Computed properties of Ir3Pt2Ni (C2/m)

This crystal was derived from Ru3Pt2Ni (C2/m; itself made from Pt by substitution) by replacing Ru by Ir.

Method
The geometry is from r2SCAN (our DFT code, 500 eV cutoff) under symmetry constraints. Values from the hybrid HSE06 (our DFT code), PBEsol (our DFT code) and the machine-learned potential MACE-MPA-0 follow a separate relaxation.

Computing times, on virtual CPUs of a shared AMD EPYC server
Method | k-points | One run
r2SCAN (our DFT code) | 14×7×14 | 2.6 min on 1 CPU
PBEsol (our DFT code) | 14×7×14 | 1.7 min on 1 CPU
OFR2 (VASP) | 14×7×14 | not given
r2SCAN+rVV10 (our DFT code) | 14×7×14 | 77 s on 1 CPU
HSE06 (our DFT code) | 11×6×11 | 56 s on 8 CPUs
MACE-MPA-0 | n/a | under 1 s on 1 CPU
One run is the wall time to compute the 6-atom cell from scratch, at fixed geometry with those k-points, plus any analysis of its bands, orbitals and charges, which differs between methods.

The properties listed below are for a state with no moment on Ni. HSE06 tends to make a metal's bands too wide and its moments too large, so a GGA is often nearer to measurement. The density of states is a broadened average over interpolated bands, and can be 20% or more from the value at the Fermi level itself.

Structure
{"space_group": "C2/m (No. 12)", "abc_angstrom": [11.755, 2.725, 5.405], "angles": [90, 103.54, 90], "sites": [["Ni", "2a", 0, 0, 0], ["Ir", "4i", 0.3366, 0, 0.6627], ["Ir", "2c", 0, 0, 0.5], ["Pt", "4i", 0.3377, 0, 0.1615]]}

Stability
At 0 K, PBEsol finds no imaginary vibration at the zone centre. In r2SCAN it is unstable against its elements.

Properties
Property | r2SCAN | HSE06 | PBEsol | MACE-MPA-0
Formation energy (eV/atom) | 0.053 | 0.072 | 0.044 | 0.036
Volume per atom (Å³) | 14.02 | 13.85 | 13.85 | 14.33
Bulk modulus (GPa) | 314 | n/a | 325 | 307
Density of states at E_F (states/eV per atom) | 1.27 | 0.75 | 1.34 | n/a
Shear modulus (GPa) | 146 | n/a | 152 | 127
Debye temperature from elasticity (K) | 370 | n/a | 378 | 348
Highest phonon at Γ (cm⁻¹) | n/a | 243 | 233 | 212

It has no band gap in r2SCAN, and the states at the Fermi level are mainly Ir d, Pt d and Ni d. It has none in HSE06 either.